Relaxed structures from a DFT study of Cl on O's site in ZrSiO4 (I41/amd)

They can include metastable forms and reference structures, such as a clean host or a free molecule. Learned potentials proposed many of the starting structures, and made any amorphous part.

A periodic cell (ClO167Si42Zr42, atomic moments summing to 0.6 μB), relaxed in r2SCAN:
252
Lattice="-13.2452 0 5.988 -6.6226 -13.2452 0 3.3113 3.3113 14.9701" pbc="T T T"
O -4.533 -8.253 0.302
Si -3.308 -4.965 0.742
O -6.624 -10.256 1.061
Cl -6.622 -12.801 1.399
O -9.885 -12.803 1.826
O -3.297 -6.183 1.814
O -3.313 -3.749 1.817
Si -6.622 -4.935 2.243
Zr -3.3 -1.657 2.249
Si -6.625 -10.686 2.624
O -7.867 -8.163 2.66
O -5.378 -8.165 2.66
O -1.226 -1.791 2.674
O -5.396 -1.647 2.674
O -12.02 -11.589 3.319
O -7.845 -4.957 3.307
O -5.402 -4.96 3.309
O -7.863 -11.384 3.429
O -5.388 -11.383 3.429
Si -6.623 -8.335 3.725
Zr -9.932 -4.97 3.738
Zr -3.314 -4.966 3.739
Si -6.619 -1.663 3.743
Zr -9.929 -11.579 3.763
O -9.94 -9.486 4.172
O -9.957 -7.049 4.175
O -3.291 -7.048 4.173
O -9.928 -2.879 4.16
O -3.325 -2.879 4.172
O -3.286 -0.436 4.164
O -13.248 -9.524 4.81
O -13.247 -7.092 4.807
O -6.623 -7.076 4.8
O -6.625 -2.885 4.811
O -6.623 -0.444 4.817
O -0.001 -0.442 4.777
O -6.622 -9.462 4.943
Zr -13.255 -11.611 5.246
Si -9.941 -8.27 5.246
Zr -13.245 -5.039 5.214
Zr -6.625 -4.999 5.227
Si -9.936 -1.663 5.236
Si -3.31 -1.655 5.239
Zr -6.625 -11.609 5.318
O -17.786 -11.57 5.638
O -15.351 -11.599 5.676
O -11.163 -11.592 5.671
O -8.724 -11.617 5.707
O -11.16 -4.972 5.665
O -8.719 -4.972 5.658
O -4.533 -4.971 5.658
O -2.09 -4.96 5.664
O -15.337 -8.292 6.307
O -11.163 -8.288 6.316
O -8.73 -8.267 6.328
O -4.516 -8.267 6.327
O -11.16 -1.702 6.303
O -2.092 -1.655 6.314
O -8.723 -1.65 6.314
O -4.532 -1.648 6.309
Si -16.586 -11.587 6.738
Zr -13.247 -8.323 6.739
Zr -6.624 -8.273 6.744
Si -9.935 -4.974 6.734
Si -3.314 -4.965 6.729
Zr -13.244 -1.878 6.69
Zr -6.627 -1.671 6.732
Si -9.954 -11.597 6.756
O -13.248 -3.863 7.141
O -13.251 -10.395 7.165
O -6.623 -10.39 7.2
O -13.247 -6.257 7.164
O -6.627 -6.186 7.153
O -6.63 -3.751 7.155
O -6.631 0.418 7.167
O -0.001 0.414 7.183
O -16.589 -10.363 7.807
O -9.946 -10.375 7.825
O -9.94 -6.191 7.809
O -3.308 -6.183 7.802
O -9.929 -3.756 7.809
O -3.317 -3.746 7.803
O -9.986 0.439 7.814
O -3.336 0.432 7.827
Si -13.255 -11.611 8.241
Zr -16.557 -8.268 8.232
Zr -9.934 -8.281 8.239
Zr -3.309 -8.279 8.227
Si -13.246 -5.056 8.247
Si -6.627 -4.969 8.226
Zr -9.944 -1.662 8.235
Zr -3.316 -1.653 8.233
Si 0 1.634 8.261
O -14.464 -8.301 8.661
O -12.023 -8.305 8.666
O -7.844 -8.282 8.667
O -5.399 -8.281 8.665
O -12.02 -1.792 8.662
O -7.851 -1.659 8.658
O -5.409 -1.663 8.655
O -1.222 -1.663 8.658
O -14.477 -11.597 9.307
O -12.036 -11.601 9.313
O -14.465 -5.001 9.309
O -12.025 -5.005 9.308
O -7.843 -4.975 9.302
O -5.406 -4.972 9.294
O -1.223 1.634 9.324
O 1.224 1.635 9.323
Si -13.245 -8.297 9.734
Si -6.621 -8.284 9.733
Zr -9.931 -4.97 9.729
Zr -3.313 -4.959 9.71
Si -13.245 -1.698 9.724
Si -6.63 -1.659 9.726
Si -0.001 -1.661 9.728
Zr -3.317 1.658 9.739
Zr -16.568 -11.581 9.752
O -3.309 -7.05 10.14
O -3.315 -2.867 10.148
O -9.963 -0.44 10.149
O -16.552 -9.487 10.162
O -9.929 -9.499 10.165
O -9.932 -7.059 10.158
O -9.922 -2.883 10.161
O -3.314 -0.431 10.155
O -13.246 -9.511 10.811
O -6.62 -9.503 10.807
O -13.243 -7.074 10.804
O -6.622 -7.063 10.804
O -13.245 -2.891 10.831
O -6.628 -2.878 10.798
O -6.629 -0.439 10.8
O 0.005 -0.443 10.804
Si -16.55 -8.268 11.232
Si -9.93 -8.276 11.232
Si -3.31 -8.272 11.202
Zr -13.245 -4.981 11.235
Zr -6.627 -4.969 11.217
Si -9.94 -1.657 11.225
Si -3.314 -1.649 11.223
Zr -6.625 1.65 11.231
Zr 0.003 1.652 11.236
O -8.714 -4.973 11.649
O -4.535 -4.938 11.624
O -2.089 -4.936 11.626
O -17.772 -11.623 11.695
O -15.335 -11.594 11.658
O -11.154 -4.97 11.651
O -4.531 1.664 11.656
O -2.09 1.666 11.658
O 2.095 1.653 11.654
O -15.329 -8.278 12.305
O -11.149 -8.276 12.305
O -8.71 -8.274 12.306
O -4.528 -8.267 12.278
O -11.157 -1.657 12.301
O -8.719 -1.647 12.296
O -4.534 -1.641 12.295
O -2.093 -1.643 12.293
Zr -13.24 -8.287 12.727
Zr -6.625 -8.277 12.726
Si -9.933 -4.968 12.721
Si -3.312 -4.926 12.686
Zr -13.247 -1.677 12.723
Zr -6.628 -1.656 12.717
Zr -0.002 -1.66 12.717
Si -9.92 1.645 12.744
Si -3.31 1.675 12.724
O -13.24 -6.194 13.147
O -6.621 -6.183 13.141
O -6.632 -3.744 13.136
O -0.005 0.434 13.145
O -13.243 -10.373 13.154
O -6.611 -10.37 13.154
O -13.241 -3.756 13.156
O -6.621 0.435 13.15
O -3.311 -6.147 13.742
O -16.546 -10.376 13.808
O -9.93 -10.355 13.799
O -9.93 -6.186 13.796
O -9.932 -3.748 13.791
O -3.312 -3.709 13.765
O -9.912 0.43 13.818
O -3.308 0.456 13.796
Zr -3.311 -8.218 14.149
Zr -9.925 -8.271 14.229
Si -13.241 -4.977 14.222
Si -6.627 -4.961 14.211
Zr -9.935 -1.66 14.22
Zr -3.311 -1.612 14.21
Si -6.618 1.653 14.225
Si 0.003 1.651 14.22
O -14.46 -8.282 14.647
O -12.019 -8.28 14.649
O -5.393 -8.259 14.621
O -12.025 -1.664 14.646
O -7.843 -1.658 14.639
O -5.404 -1.647 14.64
O -1.216 -1.648 14.638
O -7.828 -8.279 14.658
O -14.463 -4.976 15.287
O -12.022 -4.975 15.293
O -7.842 -4.967 15.287
O -5.401 -4.939 15.271
O 1.228 1.612 15.285
O -7.835 1.654 15.3
O -5.396 1.659 15.295
O -1.211 1.67 15.297
Si -13.241 -8.282 15.719
Si -6.594 -8.272 15.72
Zr -9.931 -4.971 15.714
Zr -3.311 -4.859 15.662
Si -6.625 -1.65 15.712
Zr -9.927 1.65 15.727
Zr -3.304 1.677 15.722
O -16.554 -9.5 16.136
O -9.93 -9.49 16.148
O -9.932 -7.057 16.146
O -9.933 -2.883 16.135
O -3.311 -2.817 16.113
O -3.308 -0.401 16.145
O -9.932 -0.444 16.15
O -13.242 -9.499 16.794
O -13.242 -7.062 16.79
O -6.592 -7.048 16.788
O -13.247 -2.88 16.786
O -6.634 -2.867 16.786
O -6.627 -0.432 16.785
Si -9.929 -8.274 17.222
Zr -13.243 -4.971 17.207
Zr -6.621 -4.954 17.212
Si -9.933 -1.669 17.211
Zr -6.618 1.656 17.217
O -11.154 -4.984 17.635
O -8.716 -4.98 17.634
O -8.711 1.652 17.639
O -4.527 1.663 17.641
O -15.337 -8.267 18.265
O -11.152 -8.283 18.292
O -11.154 -1.684 18.282
O -8.716 -1.681 18.285
Zr -13.241 -8.28 18.713
Si -9.934 -4.998 18.703
Si -9.93 1.659 18.712
O -13.248 -6.186 19.128
O -13.235 -3.748 19.126
O -6.632 2.874 19.141
O -9.932 0.393 19.751
O -9.93 2.863 19.792
Si -13.241 -4.967 20.201
O -12.021 -1.662 20.626

A periodic cell (ClO63Si16Zr16, charge +1), relaxed in HSE06:
96
Lattice="6.6226 -6.6226 5.988 6.6226 6.6226 5.988 -6.6226 -6.6226 5.988" pbc="T T T"
O 1.202 -1.737 2.639
O -1.228 -1.82 2.666
Si -0.008 -1.685 3.727
Zr 3.333 1.659 3.748
O 3.308 -2.869 4.148
O 3.298 -0.439 4.149
O -0.023 -0.413 4.743
O 0.017 -2.868 4.841
Si 3.306 -1.655 5.229
Zr -0.014 -4.956 5.257
O 4.525 -4.915 5.62
O -4.583 -4.986 5.659
O -2.131 -4.966 5.657
O 2.091 -4.975 5.661
O 2.103 1.638 5.671
O 4.539 1.643 5.658
O 4.529 -1.655 6.3
O 2.091 -1.647 6.306
Si -3.354 -4.969 6.729
Si 3.319 -4.959 6.722
Zr -0.003 -1.665 6.722
Zr 6.622 -1.615 6.706
Si 3.32 1.642 6.738
Zr 6.647 4.672 6.684
O -0.012 -6.176 7.141
O 6.661 -3.658 7.126
O 6.628 2.743 7.134
O -0.009 -3.749 7.159
O 6.611 0.386 7.167
Cl 6.341 -6.228 7.304
O -3.37 -6.181 7.813
O 3.368 -6.175 7.805
O -3.334 -3.751 7.803
O 3.306 -3.749 7.805
O 3.328 0.429 7.816
O 3.309 2.856 7.814
Zr -3.321 -8.285 8.226
Zr 3.32 -8.296 8.223
Si -0.005 -4.969 8.22
Zr 3.305 -1.658 8.229
Si 6.613 1.571 8.262
Si 6.622 -4.541 8.435
O -1.223 -8.27 8.626
O 1.217 -8.265 8.625
O -1.216 -1.661 8.643
O 1.212 -1.655 8.636
O 5.406 -1.675 8.665
O 7.84 -1.656 8.663
O -1.218 -4.988 9.299
O 1.212 -4.995 9.294
O 5.396 1.638 9.317
O 7.828 1.631 9.319
O 7.858 -4.803 9.379
O 5.386 -4.68 9.417
Si -0.002 -8.275 9.685
Zr 3.284 -4.96 9.737
Si 0.001 -1.655 9.715
Si 6.625 -1.625 9.74
Zr 3.312 1.649 9.727
Zr 9.911 1.654 9.725
O 3.342 -7.066 10.128
O 3.271 -2.875 10.148
O 9.95 -2.876 10.142
O 3.299 -0.44 10.148
O 3.271 -9.505 10.152
O 9.957 -0.439 10.156
O -0.001 -9.489 10.756
O -0.005 -7.072 10.777
O 0.014 -2.925 10.758
O 6.652 -2.829 10.838
O 0.002 -0.46 10.807
O 6.613 -0.41 10.806
Zr -0.01 -11.534 11.085
Si 3.311 -8.277 11.216
Zr -0.004 -5.035 11.186
Si 3.302 -1.659 11.219
Si 9.952 -1.663 11.221
Zr 6.617 -4.95 11.284
O 2.077 -4.992 11.639
O 4.511 -4.989 11.667
O 2.089 -8.254 12.287
O 4.526 -8.283 12.294
O 2.077 -1.681 12.29
O 4.514 -1.655 12.297
O 11.178 -1.718 12.289
O 8.741 -1.643 12.303
Si 3.29 -4.983 12.728
Zr 6.627 -1.635 12.704
O 6.619 -6.19 13.12
O 6.62 -3.749 13.133
O 3.286 -6.191 13.81
O 3.282 -3.76 13.795
Zr 3.314 -8.281 14.217
Si 6.617 -4.975 14.186
O 5.403 -4.969 15.26
O 7.828 -4.973 15.264

A periodic cell (ClO63Si16Zr16, net moment 1 μB), relaxed in HSE06:
96
Lattice="6.6226 -6.6226 5.988 6.6226 6.6226 5.988 -6.6226 -6.6226 5.988" pbc="T T T"
O -1.229 -1.794 2.663
O 1.216 -1.795 2.664
Si -0.007 -1.71 3.727
Zr 3.294 1.656 3.745
O 3.274 -0.446 4.141
O 3.321 -2.882 4.154
O -0.007 -2.903 4.834
O -0.007 -0.458 4.771
Zr -0.007 -5.011 5.236
Si 3.297 -1.66 5.22
O -4.545 -4.956 5.632
O 4.531 -4.957 5.632
O 4.529 1.644 5.65
O -2.112 -4.982 5.661
O 2.099 -4.982 5.661
O 2.097 1.62 5.687
O 2.087 -1.665 6.302
O 4.522 -1.636 6.281
Si -3.343 -4.97 6.727
Si 3.329 -4.97 6.727
Zr -0.007 -1.693 6.717
Zr 6.616 -1.599 6.665
Si 3.32 1.641 6.74
Zr 6.616 4.748 6.683
O 6.616 -3.661 7.041
O -0.007 -6.188 7.133
O 6.616 0.416 7.13
O 6.616 2.779 7.135
O -0.007 -3.764 7.152
Cl 6.617 -6.187 7.376
O -3.368 -6.183 7.808
O 3.354 -6.183 7.808
O -3.342 -3.75 7.798
O 3.328 -3.75 7.798
O 3.318 0.431 7.817
O 3.314 2.859 7.811
Zr -3.335 -8.289 8.219
Zr 3.321 -8.289 8.219
Si -0.007 -4.98 8.218
Zr 3.303 -1.653 8.222
Si 6.616 1.588 8.243
O -1.232 -8.269 8.623
O 1.218 -8.268 8.623
Si 6.616 -4.083 8.605
O -1.222 -1.671 8.637
O 1.208 -1.671 8.637
O 5.37 -1.571 8.638
O 7.861 -1.571 8.639
O -1.226 -4.989 9.289
O 1.212 -4.989 9.289
O 5.4 1.623 9.306
O 7.832 1.622 9.306
O 5.381 -4.775 9.412
O 7.851 -4.775 9.413
Si -0.007 -8.277 9.674
Zr 3.315 -4.967 9.733
Si -0.007 -1.658 9.709
Si 6.616 -1.732 9.699
Zr 3.31 1.646 9.729
Zr 9.923 1.647 9.729
O 3.289 -9.505 10.142
O 3.335 -7.069 10.129
O 3.297 -2.873 10.141
O 9.936 -2.873 10.141
O 3.273 -0.439 10.153
O 9.959 -0.44 10.153
O -0.007 -9.489 10.738
O -0.007 -7.066 10.761
O -0.007 -2.916 10.759
O -0.007 -0.465 10.801
O 6.616 -0.474 10.778
O 6.615 -2.851 10.917
Zr -0.007 -11.554 11.149
Si 3.312 -8.283 11.208
Zr -0.007 -5.01 11.184
Si 3.294 -1.661 11.218
Si 9.938 -1.661 11.218
Zr 6.616 -5 11.29
O 2.08 -4.979 11.638
O 4.513 -5.003 11.675
O 2.087 -8.258 12.269
O 4.522 -8.287 12.29
O 2.072 -1.706 12.287
O 11.159 -1.705 12.288
O 4.499 -1.647 12.302
O 8.732 -1.647 12.301
Si 3.289 -4.982 12.728
Zr 6.616 -1.653 12.701
O 6.616 -6.215 13.141
O 6.616 -3.774 13.159
O 3.291 -6.192 13.805
O 3.295 -3.764 13.799
Zr 3.306 -8.277 14.209
Si 6.616 -4.996 14.211
O 5.399 -4.99 15.279
O 7.833 -4.99 15.279

A periodic cell (ClO63Si16Zr16, charge -1), relaxed in HSE06:
96
Lattice="6.6226 -6.6226 5.988 6.6226 6.6226 5.988 -6.6226 -6.6226 5.988" pbc="T T T"
O -1.233 -1.809 2.668
O 1.219 -1.808 2.668
Si -0.007 -1.733 3.731
Zr 3.261 1.663 3.741
O 3.267 -0.444 4.138
O 3.318 -2.884 4.153
O -0.007 -2.933 4.828
O -0.007 -0.484 4.779
Zr -0.007 -5.082 5.217
Si 3.293 -1.659 5.215
O -4.539 -4.951 5.633
O 4.525 -4.951 5.634
O 4.522 1.656 5.645
O -2.111 -4.987 5.662
O 2.097 -4.988 5.662
O 2.094 1.625 5.687
O 2.088 -1.666 6.298
O 4.525 -1.635 6.265
Si -3.342 -4.965 6.728
Si 3.328 -4.965 6.729
Zr -0.007 -1.712 6.713
Zr 6.616 -1.606 6.679
Si 3.317 1.652 6.737
Zr 6.616 4.751 6.676
O 6.615 -3.69 7.035
O -0.007 -6.194 7.131
O 6.616 0.432 7.086
O 6.617 2.78 7.141
O -0.007 -3.773 7.15
Cl 6.617 -6.216 7.382
O -3.372 -6.179 7.807
O 3.358 -6.179 7.807
O -3.351 -3.744 7.797
O 3.337 -3.744 7.798
O 3.293 0.445 7.811
O 3.311 2.866 7.811
Zr -3.337 -8.285 8.218
Zr 3.323 -8.285 8.218
Si -0.007 -4.984 8.217
Zr 3.329 -1.634 8.217
Si 6.616 1.573 8.232
O -1.238 -8.272 8.634
O 1.224 -8.271 8.634
O -1.226 -1.681 8.635
O 1.212 -1.68 8.635
O 5.335 -1.412 8.618
O 7.896 -1.412 8.618
Si 6.615 -3.929 8.667
O -1.23 -4.994 9.285
O 1.216 -4.994 9.285
O 5.398 1.605 9.295
O 7.834 1.604 9.295
O 5.394 -4.788 9.412
O 7.837 -4.787 9.412
Si 6.616 -1.861 9.629
Si -0.007 -8.287 9.678
Zr 3.348 -4.96 9.73
Si -0.007 -1.664 9.7
Zr 3.305 1.645 9.729
Zr 9.927 1.645 9.729
O 3.291 -9.506 10.14
O 3.343 -7.067 10.126
O 3.329 -2.862 10.138
O 9.903 -2.862 10.138
O 3.248 -0.427 10.163
O 9.984 -0.427 10.163
O -0.007 -9.498 10.74
O -0.008 -7.073 10.761
O -0.007 -2.921 10.753
O -0.007 -0.474 10.794
O 6.616 -0.532 10.764
O 6.616 -2.864 11.018
Zr -0.007 -11.561 11.18
Si 3.316 -8.282 11.203
Zr -0.007 -5.013 11.177
Si 3.296 -1.654 11.218
Si 9.936 -1.654 11.218
Zr 6.616 -5.001 11.291
O 2.087 -4.968 11.633
O 4.516 -4.996 11.675
O 2.085 -8.257 12.252
O 4.521 -8.289 12.285
O 2.071 -1.719 12.282
O 11.161 -1.719 12.282
O 4.486 -1.629 12.316
O 8.746 -1.628 12.316
Si 3.292 -4.97 12.725
Zr 6.616 -1.665 12.697
O 6.616 -6.231 13.148
O 6.616 -3.788 13.199
O 3.316 -6.178 13.799
O 3.297 -3.757 13.799
Zr 3.28 -8.257 14.204
Si 6.616 -5.018 14.228
O 5.397 -5.007 15.295
O 7.834 -5.008 15.295

A periodic cell (ClO63Si16Zr16, net moment 1 μB), relaxed in HSE06:
96
Lattice="6.6226 -6.6226 5.988 6.6226 6.6226 5.988 -6.6226 -6.6226 5.988" pbc="T T T"
O -1.243 -1.814 2.708
O 1.232 -1.738 2.694
Si -0.004 -1.686 3.737
Zr 3.336 1.654 3.748
O 3.319 -2.877 4.152
O 3.305 -0.436 4.154
O -0.02 -0.413 4.759
O 0.012 -2.87 4.855
Si 3.309 -1.658 5.224
Zr -0.017 -4.958 5.254
O 4.511 -4.916 5.612
O -4.587 -4.997 5.665
O -2.134 -4.97 5.66
O 2.083 -4.973 5.66
O 2.098 1.638 5.674
O 4.529 1.64 5.653
O 4.529 -1.658 6.299
O 2.094 -1.65 6.299
Si -3.355 -4.974 6.731
Si 3.311 -4.96 6.72
Zr -0.001 -1.66 6.719
Zr 6.626 -1.615 6.702
Si 3.318 1.64 6.738
Zr 6.658 4.731 6.679
O -0.013 -6.168 7.144
O 6.656 -3.656 7.124
O 6.626 2.709 7.121
O -0.008 -3.743 7.165
O 6.607 0.36 7.187
Cl 6.255 -6.237 7.317
O -3.358 -6.178 7.82
O 3.338 -6.171 7.806
O -3.335 -3.75 7.795
O 3.309 -3.748 7.797
O 3.33 0.426 7.812
O 3.294 2.845 7.823
Zr -3.331 -8.29 8.211
Zr 3.332 -8.302 8.205
Si -0.003 -4.963 8.228
Zr 3.312 -1.661 8.226
Si 6.611 1.577 8.253
Si 6.627 -4.57 8.417
O -1.222 -8.264 8.634
O 1.221 -8.259 8.633
O -1.217 -1.651 8.63
O 1.218 -1.642 8.62
O 5.408 -1.679 8.665
O 7.841 -1.662 8.661
O -1.22 -4.981 9.299
O 1.218 -4.989 9.293
O 5.396 1.636 9.324
O 7.823 1.627 9.324
O 7.861 -4.809 9.376
O 5.394 -4.679 9.419
Si 0 -8.262 9.692
Zr 3.287 -4.963 9.734
Si 0.005 -1.649 9.702
Si 6.627 -1.629 9.738
Zr 3.314 1.646 9.728
Zr 9.904 1.653 9.724
O 3.343 -7.065 10.131
O 3.295 -2.875 10.135
O 9.929 -2.877 10.13
O 3.318 -0.445 10.141
O 3.267 -9.514 10.159
O 9.941 -0.445 10.151
O 0.023 -2.922 10.715
O 0 -9.487 10.754
O -0.003 -7.059 10.784
O 6.657 -2.833 10.833
O 0.005 -0.43 10.764
O 6.615 -0.407 10.797
Zr -0.016 -11.545 11.095
Si 3.313 -8.28 11.211
Zr -0.003 -4.994 11.212
Si 3.342 -1.664 11.217
Si 9.917 -1.671 11.221
Zr 6.619 -4.945 11.278
O 2.089 -4.996 11.634
O 4.518 -4.987 11.67
O 2.093 -8.256 12.285
O 4.527 -8.283 12.29
O 2.167 -1.694 12.31
O 4.569 -1.653 12.277
O 11.096 -1.741 12.309
O 8.691 -1.639 12.286
Si 3.294 -4.984 12.727
Zr 6.628 -1.633 12.714
O 6.62 -6.185 13.125
O 6.622 -3.749 13.135
O 3.285 -6.195 13.805
O 3.298 -3.771 13.803
Zr 3.312 -8.284 14.215
Si 6.617 -4.971 14.191
O 5.401 -4.964 15.261
O 7.83 -4.966 15.267

A periodic cell (ClO63Si16Zr16, charge +1), relaxed in DD-RSH-CAM:
96
Lattice="6.6226 -6.6226 5.988 6.6226 6.6226 5.988 -6.6226 -6.6226 5.988" pbc="T T T"
O 1.195 -1.743 2.641
O -1.221 -1.802 2.665
Si -0.008 -1.687 3.728
Zr 3.333 1.661 3.751
O 3.309 -2.861 4.149
O 3.298 -0.446 4.148
O -0.017 -0.426 4.746
O 0.01 -2.864 4.84
Si 3.307 -1.653 5.228
Zr -0.011 -4.957 5.26
O 4.519 -4.92 5.619
O -4.573 -4.973 5.654
O -2.139 -4.969 5.657
O 2.101 -4.974 5.661
O 2.111 1.639 5.673
O 4.533 1.64 5.658
O 2.099 -1.648 6.303
O 4.523 -1.65 6.299
Si -3.354 -4.968 6.729
Si 3.323 -4.958 6.722
Zr -0.003 -1.664 6.719
Zr 6.621 -1.612 6.709
Si 3.321 1.642 6.738
Zr 6.643 4.66 6.673
O -0.011 -6.171 7.143
O 6.65 -3.646 7.149
O 6.625 2.737 7.139
O -0.009 -3.758 7.157
O 6.612 0.394 7.172
Cl 6.394 -6.219 7.288
O -3.376 -6.174 7.81
O 3.369 -6.167 7.804
O -3.336 -3.758 7.803
O 3.312 -3.755 7.804
O 3.328 0.438 7.817
O 3.319 2.848 7.814
Zr -3.32 -8.289 8.227
Zr 3.317 -8.297 8.225
Si -0.005 -4.97 8.219
Zr 3.304 -1.658 8.225
Si 6.615 1.572 8.265
Si 6.619 -4.541 8.439
O -1.215 -8.272 8.628
O 1.206 -8.268 8.626
O -1.21 -1.669 8.636
O 1.205 -1.664 8.631
O 5.413 -1.662 8.669
O 7.83 -1.649 8.668
O -1.211 -4.989 9.296
O 1.203 -4.993 9.293
O 5.405 1.633 9.32
O 7.822 1.628 9.321
O 7.847 -4.791 9.385
O 5.395 -4.701 9.419
Si -0.003 -8.275 9.687
Zr 3.285 -4.959 9.738
Si 0 -1.657 9.708
Si 6.623 -1.62 9.743
Zr 3.316 1.652 9.727
Zr 9.911 1.654 9.728
O 3.332 -7.073 10.13
O 3.277 -2.868 10.145
O 9.95 -2.87 10.142
O 3.293 -0.449 10.15
O 3.278 -9.495 10.152
O 9.956 -0.449 10.156
O -0.002 -9.485 10.756
O -0.005 -7.075 10.774
O 0.009 -2.918 10.755
O 6.642 -2.818 10.837
O 0.002 -0.47 10.792
O 6.614 -0.415 10.812
Zr -0.01 -11.533 11.068
Si 3.307 -8.277 11.216
Zr -0.005 -5.032 11.182
Si 3.3 -1.661 11.219
Si 9.951 -1.666 11.222
Zr 6.617 -4.953 11.288
O 2.082 -4.989 11.641
O 4.502 -4.986 11.669
O 2.093 -8.257 12.288
O 4.516 -8.281 12.292
O 2.082 -1.694 12.289
O 4.503 -1.652 12.298
O 11.17 -1.719 12.288
O 8.747 -1.645 12.303
Si 3.289 -4.982 12.729
Zr 6.625 -1.639 12.708
O 6.618 -6.182 13.123
O 6.619 -3.763 13.13
O 3.286 -6.183 13.81
O 3.28 -3.77 13.799
Zr 3.313 -8.28 14.217
Si 6.618 -4.975 14.188
O 5.41 -4.965 15.258
O 7.824 -4.967 15.262

A periodic cell (ClO63Si16Zr16, net moment 1 μB), relaxed in DD-RSH-CAM:
96
Lattice="6.6226 -6.6226 5.988 6.6226 6.6226 5.988 -6.6226 -6.6226 5.988" pbc="T T T"
O -1.222 -1.789 2.664
O 1.209 -1.79 2.664
Si -0.007 -1.708 3.727
Zr 3.293 1.658 3.746
O 3.278 -0.452 4.141
O 3.319 -2.874 4.154
O -0.007 -2.894 4.832
O -0.007 -0.466 4.774
Zr -0.007 -5.009 5.237
Si 3.298 -1.659 5.22
O -4.538 -4.953 5.631
O 4.524 -4.954 5.631
O -2.121 -4.981 5.661
O 2.107 -4.981 5.66
O 2.105 1.621 5.691
O 4.522 1.643 5.652
O 2.095 -1.664 6.301
O 4.516 -1.635 6.281
Si -3.344 -4.969 6.726
Si 3.33 -4.969 6.726
Zr -0.007 -1.695 6.715
Zr 6.616 -1.599 6.668
Si 3.322 1.641 6.742
Zr 6.616 4.735 6.677
O -0.007 -6.179 7.133
O 6.616 -3.657 7.056
O 6.616 0.418 7.131
O 6.616 2.77 7.134
O -0.007 -3.772 7.151
Cl 6.617 -6.191 7.357
O -3.366 -6.174 7.807
O 3.352 -6.174 7.807
O -3.343 -3.756 7.798
O 3.329 -3.756 7.798
O 3.319 0.438 7.818
O 3.317 2.85 7.812
Zr -3.337 -8.289 8.219
Zr 3.323 -8.289 8.22
Si -0.007 -4.98 8.217
Zr 3.305 -1.652 8.222
Si 6.616 1.586 8.241
O -1.224 -8.27 8.622
O 1.21 -8.27 8.622
Si 6.616 -4.094 8.61
O -1.215 -1.675 8.633
O 1.202 -1.676 8.633
O 5.376 -1.573 8.641
O 7.855 -1.573 8.641
O -1.218 -4.989 9.29
O 1.204 -4.989 9.29
O 5.408 1.622 9.305
O 7.824 1.621 9.305
O 5.387 -4.769 9.424
O 7.844 -4.769 9.424
Si -0.007 -8.276 9.674
Zr 3.316 -4.964 9.735
Si -0.007 -1.665 9.704
Si 6.616 -1.725 9.701
Zr 3.311 1.646 9.731
Zr 9.921 1.646 9.73
O 3.29 -9.496 10.142
O 3.332 -7.075 10.129
O 3.297 -2.866 10.141
O 9.935 -2.866 10.141
O 3.273 -0.447 10.154
O 9.958 -0.447 10.154
O -0.007 -9.48 10.738
O -0.007 -7.074 10.762
O -0.007 -2.914 10.757
O -0.007 -0.476 10.788
O 6.616 -0.476 10.78
O 6.615 -2.838 10.917
Zr -0.007 -11.546 11.141
Si 3.311 -8.281 11.208
Zr -0.006 -5.017 11.18
Si 3.292 -1.662 11.217
Si 9.939 -1.662 11.218
Zr 6.616 -4.997 11.296
O 2.087 -4.98 11.64
O 4.504 -5.001 11.679
O 2.093 -8.258 12.268
O 4.514 -8.287 12.289
O 2.077 -1.712 12.286
O 11.154 -1.712 12.286
O 4.489 -1.648 12.302
O 8.742 -1.648 12.301
Si 3.288 -4.982 12.73
Zr 6.616 -1.651 12.698
O 6.616 -6.208 13.141
O 6.616 -3.783 13.157
O 3.29 -6.185 13.806
O 3.292 -3.772 13.8
Zr 3.304 -8.275 14.209
Si 6.616 -4.995 14.21
O 5.407 -4.986 15.279
O 7.825 -4.986 15.279
